Relaxed structures: TiSi2

The outermost plane of Ti on both faces of a (001) film of TiSi2 was replaced by V, Zr or Ta. The film has 12 atoms in its cell. They relaxed, at the in-plane lattice that an earlier step gave it.

A (001) film of TiSi2, about 8 Å thick, relaxed in LDA (VASP):
12
Lattice="4.6957 -0.0002 0 -2.3174 4.084 0 0 0 19.3454" pbc="T T F"
Ti 0 0 6.488
Si 2.284 1.348 6.487
Si 0.095 2.736 6.487
Si 1.211 0.674 8.613
Ti -1.159 2.042 8.578
Si 1.168 3.41 8.613
Si 3.559 0.674 10.733
Si -1.18 3.41 10.733
Ti 1.189 2.042 10.767
Ti 2.348 0 12.857
Si -0.064 1.348 12.858
Si 2.443 2.736 12.858

A (001) film of TiSi2, about 8 Å thick, with V for the outermost Ti, relaxed in LDA (VASP):
12
Lattice="4.6957 -0.0002 0 -2.3174 4.084 0 0 0 19.35" pbc="T T F"
Si 2.214 1.283 6.474
Si 0.164 2.801 6.474
V 0 0 6.702
Ti -1.159 2.042 8.528
Si 1.208 0.693 8.643
Si 1.171 3.391 8.643
Si 3.556 0.693 10.707
Si -1.177 3.391 10.707
Ti 1.189 2.042 10.822
V 2.348 0 12.648
Si -0.134 1.283 12.876
Si 2.512 2.801 12.876

A (001) film of TiSi2, about 8 Å thick, with Zr for the outermost Ti, relaxed in LDA (VASP):
12
Lattice="4.6957 -0.0002 0 -2.3174 4.084 0 0 0 19.35" pbc="T T F"
Zr 0 0 6.264
Si 2.346 1.379 6.491
Si 0.033 2.705 6.491
Si 1.217 0.658 8.594
Ti -1.159 2.042 8.627
Si 1.161 3.425 8.594
Ti 1.189 2.042 10.723
Si 3.565 0.658 10.756
Si -1.187 3.425 10.756
Si -0.002 1.379 12.859
Si 2.38 2.705 12.859
Zr 2.348 0 13.086

A (001) film of TiSi2, about 8 Å thick, with Ta for the outermost Ti, relaxed in LDA (VASP):
12
Lattice="4.6957 -0.0002 0 -2.3174 4.084 0 0 0 19.35" pbc="T T F"
Si 2.308 1.346 6.402
Si 0.07 2.738 6.402
Ta 0 0 6.563
Ti -1.159 2.042 8.543
Si 1.248 0.695 8.635
Si 1.13 3.389 8.635
Si 3.596 0.695 10.715
Si -1.217 3.389 10.715
Ti 1.189 2.042 10.807
Ta 2.348 0 12.787
Si -0.04 1.346 12.948
Si 2.418 2.738 12.948
